Relaxed structures: Sr2Mg2SiSn

In Sr2Mg2SiSn, a fraction x of the Si atoms was replaced by Ga. Every composition used one cell of 12 atoms with 2 of these sites, and the atoms and the lattice relaxed.

Sr2Mg2SiSn (P21/m), relaxed in r2SCAN+rVV10:
{"group": "P2_1/m", "cell": {"a": 9.014, "b": 4.64, "c": 9.017, "beta": 118.0}, "sites": [["Mg", "2e", 0.1292, 0.25, 0.6328], ["Mg", "2e", 0.3792, 0.75, 0.8811], ["Si", "2e", 0.2687, 0.25, 0.9821], ["Sn", "2e", 0.2392, 0.75, 0.5105], ["Sr", "2e", 0.0368, 0.25, 0.1976], ["Sr", "2e", 0.4493, 0.75, 0.2853]]}

Sr2Mg2SiSn (P21/m), relaxed in HISS:
{"group": "P2_1/m", "cell": {"a": 9.054, "b": 4.649, "c": 9.056, "beta": 118.23}, "sites": [["Mg", "2e", 0.1298, 0.25, 0.6326], ["Mg", "2e", 0.3797, 0.75, 0.8811], ["Si", "2e", 0.2691, 0.25, 0.9815], ["Sn", "2e", 0.2387, 0.75, 0.5107], ["Sr", "2e", 0.0351, 0.25, 0.1985], ["Sr", "2e", 0.4492, 0.75, 0.2847]]}

Sr2Mg2SiSn (P21/m), relaxed in HSE06:
{"group": "P2_1/m", "cell": {"a": 9.068, "b": 4.651, "c": 9.07, "beta": 118.28}, "sites": [["Mg", "2e", 0.1297, 0.25, 0.6326], ["Mg", "2e", 0.3797, 0.75, 0.881], ["Si", "2e", 0.269, 0.25, 0.9816], ["Sn", "2e", 0.239, 0.75, 0.5104], ["Sr", "2e", 0.0351, 0.25, 0.198], ["Sr", "2e", 0.4489, 0.75, 0.2845]]}

Sr4Mg4GaSiSn2 (Pm), relaxed in PBEsol:
{"group": "Pm", "cell": {"a": 9.116, "b": 4.6, "c": 9.123, "beta": 119.47}, "sites": [["Ga", "1b", 0.3075, 0.5, 0.1925], ["Mg", "1a", 0.4238, 0, 0.087], ["Mg", "1a", 0.9163, 0, 0.5717], ["Mg", "1b", 0.1763, 0.5, 0.8391], ["Mg", "1b", 0.664, 0.5, 0.3215], ["Si", "1a", 0.7781, 0, 0.2225], ["Sn", "1a", 0.2848, 0, 0.7139], ["Sn", "1b", 0.8048, 0.5, 0.6954], ["Sr", "1a", 0.0074, 0, 0.0092], ["Sr", "1a", 0.4926, 0, 0.4921], ["Sr", "1b", 0.0787, 0.5, 0.4007], ["Sr", "1b", 0.597, 0.5, 0.9231]]}

Sr4Mg4GaSiSn2 (Pm), relaxed in r2SCAN+rVV10:
{"group": "Pm", "cell": {"a": 9.14, "b": 4.638, "c": 9.143, "beta": 119.17}, "sites": [["Ga", "1b", 0.3085, 0.5, 0.1917], ["Mg", "1a", 0.4242, 0, 0.0873], ["Mg", "1a", 0.9157, 0, 0.5715], ["Mg", "1b", 0.1767, 0.5, 0.8395], ["Mg", "1b", 0.6638, 0.5, 0.3211], ["Si", "1a", 0.7772, 0, 0.2235], ["Sn", "1a", 0.2833, 0, 0.7154], ["Sn", "1b", 0.8062, 0.5, 0.6939], ["Sr", "1a", 0.0066, 0, 0.008], ["Sr", "1a", 0.4935, 0, 0.4931], ["Sr", "1b", 0.0796, 0.5, 0.4017], ["Sr", "1b", 0.596, 0.5, 0.922]]}

Sr4Mg4GaSiSn2 (Pm), relaxed in HSE06:
{"group": "Pm", "cell": {"a": 9.208, "b": 4.663, "c": 9.21, "beta": 119.56}, "sites": [["Ga", "1b", 0.1917, 0.5, 0.3083], ["Mg", "1a", 0.0875, 0, 0.4253], ["Mg", "1a", 0.5714, 0, 0.9153], ["Mg", "1b", 0.3213, 0.5, 0.6645], ["Mg", "1b", 0.8378, 0.5, 0.1767], ["Si", "1a", 0.2237, 0, 0.7765], ["Sn", "1a", 0.7159, 0, 0.2833], ["Sn", "1b", 0.6936, 0.5, 0.8065], ["Sr", "1a", 0.0069, 0, 0.0068], ["Sr", "1a", 0.4941, 0, 0.494], ["Sr", "1b", 0.4017, 0.5, 0.0778], ["Sr", "1b", 0.923, 0.5, 0.5962]]}

Sr2Mg2GaSn (P21/m), relaxed in PBEsol:
{"group": "P2_1/m", "cell": {"a": 9.114, "b": 4.635, "c": 9.161, "beta": 118.67}, "sites": [["Ga", "2e", 0.2646, 0.25, 0.9848], ["Mg", "2e", 0.1298, 0.25, 0.6335], ["Mg", "2e", 0.378, 0.75, 0.8807], ["Sn", "2e", 0.2393, 0.75, 0.5104], ["Sr", "2e", 0.0398, 0.25, 0.2009], ["Sr", "2e", 0.4505, 0.75, 0.2859]]}

Sr2Mg2GaSn (P21/m), relaxed in r2SCAN+rVV10:
{"group": "P2_1/m", "cell": {"a": 9.137, "b": 4.671, "c": 9.185, "beta": 118.44}, "sites": [["Ga", "2e", 0.2656, 0.25, 0.9838], ["Mg", "2e", 0.1303, 0.25, 0.6339], ["Mg", "2e", 0.3779, 0.75, 0.881], ["Sn", "2e", 0.2377, 0.75, 0.5112], ["Sr", "2e", 0.0402, 0.25, 0.2014], ["Sr", "2e", 0.4512, 0.75, 0.2863]]}

Sr2Mg2GaSn (P21/m), relaxed in HISS:
{"group": "P2_1/m", "cell": {"a": 9.218, "b": 4.684, "c": 9.271, "beta": 118.58}, "sites": [["Ga", "2e", 0.2652, 0.25, 0.9831], ["Mg", "2e", 0.1298, 0.25, 0.6328], ["Mg", "2e", 0.3772, 0.75, 0.8791], ["Sn", "2e", 0.2375, 0.75, 0.5121], ["Sr", "2e", 0.041, 0.25, 0.2039], ["Sr", "2e", 0.4521, 0.75, 0.2867]]}

Sr2Mg2GaSn (P21/m), relaxed in HSE06:
{"group": "P2_1/m", "cell": {"a": 9.231, "b": 4.686, "c": 9.282, "beta": 118.66}, "sites": [["Ga", "2e", 0.265, 0.25, 0.9833], ["Mg", "2e", 0.1298, 0.25, 0.6329], ["Mg", "2e", 0.3774, 0.75, 0.8795], ["Sn", "2e", 0.2378, 0.75, 0.512], ["Sr", "2e", 0.0407, 0.25, 0.2034], ["Sr", "2e", 0.4518, 0.75, 0.2868]]}
